Relaxed structures: BaHo2PdO5

Films of BaHo2PdO5 with (101) faces were cut to different thicknesses. Each has the bulk's composition, and bare surfaces. The in-plane lattice was held at the bulk's, and all atoms relaxed.

BaHo2PdO5 (P4/mbm), spin-polarized, relaxed in PBEsol (our DFT code):
{"group": "P4/mbm", "cell": {"a": 6.463, "c": 5.811}, "sites": [["Ba", "2a", 0, 0, 0], ["Ho", "4h", 0.173, 0.673, 0.5], ["O", "2b", 0, 0, 0.5], ["O", "8k", 0.1417, 0.3583, 0.2576], ["Pd", "2d", 0, 0.5, 0]]}

BaHo2PdO5 (P4/mbm), spin-polarized, relaxed in r2SCAN (VASP):
{"group": "P4/mbm", "cell": {"a": 6.51, "c": 5.868}, "sites": [["Ba", "2a", 0, 0, 0], ["Ho", "4h", 0.1737, 0.6737, 0.5], ["O", "2b", 0, 0, 0.5], ["O", "8k", 0.1413, 0.3587, 0.2585], ["Pd", "2d", 0, 0.5, 0]]}

The (101) surface of BaHo2PdO5 (P4/mbm), 4.3 Å film, spin-polarized, relaxed in PBEsol (our DFT code):
18
Lattice="6.4629 0 0 0 8.691 0 0 0 16.6557" pbc="T T F"
O 5.885 1.709 6.817
Ho 5.104 8.391 6.756
O 4.374 6.366 6.854
Pd 3.288 4.79 7.262
O 3.261 0.546 7.36
Ba 6.376 4.753 7.445
O 2.075 3.288 7.636
O 0.711 7.694 7.602
Ho 1.241 1.266 8.002
Ho 4.472 2.058 8.653
O 5.307 0.036 9.02
O 3.943 4.321 9.054
Ba 3.144 7.263 9.211
O 0.03 2.778 9.296
Pd 0.056 7.225 9.394
O 2.653 1.615 9.839
O 1.143 5.649 9.802
Ho 1.872 3.624 9.9
